Relaxed structures: Si3N4

In Si3N4, one N atom in 16 was replaced by C or O. All runs used one cell of 28 atoms, in which the atoms and the lattice relaxed.

O substituting for N in Si3N4 (I-43d), 1 in 16, spin-polarized, relaxed in r2SCAN (VASP):
{"group": "R3", "cell": {"a": 9.144, "c": 11.163}, "sites": [["N", "3a", 0, 0, 0.2166], ["N", "3a", 0, 0, 0.4708], ["N", "3a", 0, 0, 0.9649], ["N", "9b", 0.0206, 0.4783, 0.5117], ["N", "9b", 0.0212, 0.5424, 0.7606], ["N", "9b", 0.0217, 0.4793, 0.0105], ["N", "9b", 0.0218, 0.5426, 0.2608], ["O", "3a", 0, 0, 0.7162], ["Si", "9b", 0.0409, 0.8328, 0.4583], ["Si", "9b", 0.0413, 0.8332, 0.9584], ["Si", "9b", 0.0418, 0.2072, 0.2081], ["Si", "9b", 0.0429, 0.2165, 0.7089]]}
